Relaxed structures: ScRuPd

In ScRuPd, every Ru atom was replaced by Fe, Co or Ir. Each began in the structure of ScRuPd, and the atoms and the lattice relaxed within its symmetry.

ScFePd (Imma), held on the lattice of ScRuPd, spin-polarized, relaxed in PBE (VASP):
{"group": "Imma", "cell": {"a": 4.97, "b": 5.246, "c": 7.806}, "sites": [["Fe", "4c", 0.25, 0.25, 0.25], ["Pd", "4b", 0, 0, 0.5], ["Sc", "4e", 0, 0.25, 0.8803]]}
